Relaxed structures: TaMo3S7Se

One point defect at a time was put into TaMo3S7Se: Se-on-S antisite (site 3 of 7); Se vacancy. The perfect cell has 48 atoms. Its lattice was held, and the atoms relaxed.

A neutral Se-on-S antisite (site 3 of 7) in TaMo3S7Se (P3m1), 48-atom cell, relaxed in r2SCAN+D3(BJ):
{"group": "P3m1", "cell": {"a": 6.449, "c": 24.772}, "sites": [["Mo", "1a", 0, 0, 0.1258], ["Mo", "1a", 0, 0, 0.6284], ["Mo", "1c", "2/3", "1/3", 0.3724], ["Mo", "3d", 0, 0.5, 0.6284], ["Mo", "3d", 0.1667, 0.3333, 0.3724], ["Mo", "3d", 0.5, 0.0001, 0.1259], ["S", "1a", 0, 0, 0.3104], ["S", "1a", 0, 0, 0.4344], ["S", "1a", 0, 0, 0.813], ["S", "1c", "2/3", "1/3", 0.0638], ["S", "1c", "2/3", "1/3", 0.1879], ["S", "1c", "2/3", "1/3", 0.6898], ["S", "3d", 0, 0.5, 0.3104], ["S", "3d", 0.1666, 0.3332, 0.1878], ["S", "3d", 0.1666, 0.3332, 0.6898], ["S", "3d", 0.167, 0.3339, 0.0639], ["S", "3d", 0.5, 0, 0.4344], ["S", "3d", 0.5005, 0.0011, 0.9391], ["S", "3d", 0.5006, 0.0012, 0.8108], ["Se", "1a", 0, 0, 0.945], ["Se", "1c", "2/3", "1/3", 0.5601], ["Se", "3d", 0.1667, 0.3334, 0.5601], ["Ta", "1c", "2/3", "1/3", 0.8748], ["Ta", "3d", 0.17, 0.34, 0.875]]}

A neutral Se-on-S antisite (site 3 of 7) in TaMo3S7Se (P3m1), 48-atom cell, relaxed in rVV10:
{"group": "P3m1", "cell": {"a": 6.542, "c": 24.938}, "sites": [["Mo", "1a", 0, 0, 0.1259], ["Mo", "1a", 0, 0, 0.6285], ["Mo", "1c", "2/3", "1/3", 0.3722], ["Mo", "3d", 0, 0.5, 0.6285], ["Mo", "3d", 0.1667, 0.3333, 0.3722], ["Mo", "3d", 0.5001, 0.0001, 0.126], ["S", "1a", 0, 0, 0.3097], ["S", "1a", 0, 0, 0.4347], ["S", "1a", 0, 0, 0.812], ["S", "1c", "2/3", "1/3", 0.0634], ["S", "1c", "2/3", "1/3", 0.1885], ["S", "1c", "2/3", "1/3", 0.6903], ["S", "3d", 0, 0.5, 0.3097], ["S", "3d", 0.1666, 0.3332, 0.1885], ["S", "3d", 0.1666, 0.3332, 0.6903], ["S", "3d", 0.167, 0.334, 0.0636], ["S", "3d", 0.5, 0, 0.4347], ["S", "3d", 0.5002, 0.0003, 0.9395], ["S", "3d", 0.5003, 0.0006, 0.8106], ["Se", "1a", 0, 0, 0.9465], ["Se", "1c", "2/3", "1/3", 0.5592], ["Se", "3d", 0.1667, 0.3334, 0.5592], ["Ta", "1c", "2/3", "1/3", 0.875], ["Ta", "3d", 0.1684, 0.3369, 0.875]]}

A neutral Se vacancy in TaMo3S7Se (P3m1), 48-atom cell, relaxed in r2SCAN+D3(BJ):
{"group": "P3m1", "cell": {"a": 6.449, "c": 24.772}, "sites": [["Mo", "1a", 0, 0, 0.3725], ["Mo", "1b", "1/3", "2/3", 0.125], ["Mo", "1b", "1/3", "2/3", 0.6284], ["Mo", "3d", 0.3249, 0.1624, 0.6283], ["Mo", "3d", 0.3333, 0.1667, 0.125], ["Mo", "3d", 0.5, 0, 0.3727], ["S", "1a", 0, 0, 0.063], ["S", "1a", 0, 0, 0.187], ["S", "1a", 0, 0, 0.69], ["S", "1b", "1/3", "2/3", 0.3106], ["S", "1b", "1/3", "2/3", 0.4347], ["S", "1b", "1/3", "2/3", 0.8125], ["S", "1b", "1/3", "2/3", 0.9404], ["S", "3d", 0, 0.5, 0.187], ["S", "3d", 0.3327, 0.1664, 0.4347], ["S", "3d", 0.3333, 0.1666, 0.8127], ["S", "3d", 0.3335, 0.1667, 0.9404], ["S", "3d", 0.3336, 0.1668, 0.3106], ["S", "3d", 0.5, 0, 0.063], ["S", "3d", 0.5034, 0.0068, 0.6892], ["Se", "3d", 0.0018, 0.5009, 0.56], ["Ta", "1a", 0, 0, 0.8765], ["Ta", "3d", 0.0003, 0.5002, 0.8764]]}

A neutral Se vacancy in TaMo3S7Se (P3m1), 48-atom cell, relaxed in rVV10:
{"group": "P3m1", "cell": {"a": 6.542, "c": 24.938}, "sites": [["Mo", "1a", 0, 0, 0.1251], ["Mo", "1a", 0, 0, 0.6286], ["Mo", "1c", "2/3", "1/3", 0.3724], ["Mo", "3d", 0, 0.5, 0.1251], ["Mo", "3d", 0.1667, 0.3334, 0.3726], ["Mo", "3d", 0.5045, 0.0089, 0.6285], ["S", "1a", 0, 0, 0.3101], ["S", "1a", 0, 0, 0.4351], ["S", "1a", 0, 0, 0.8119], ["S", "1a", 0, 0, 0.9408], ["S", "1c", "2/3", "1/3", 0.0626], ["S", "1c", "2/3", "1/3", 0.1876], ["S", "1c", "2/3", "1/3", 0.6908], ["S", "3d", 0.0001, 0.5001, 0.9408], ["S", "3d", 0.0002, 0.5001, 0.31], ["S", "3d", 0.1667, 0.3333, 0.1876], ["S", "3d", 0.1667, 0.3334, 0.0626], ["S", "3d", 0.17, 0.34, 0.6897], ["S", "3d", 0.5001, 0.0001, 0.812], ["S", "3d", 0.5003, 0.0006, 0.4351], ["Se", "3d", 0.1658, 0.3317, 0.5592], ["Ta", "1c", "2/3", "1/3", 0.8764], ["Ta", "3d", 0.1666, 0.3332, 0.8763]]}
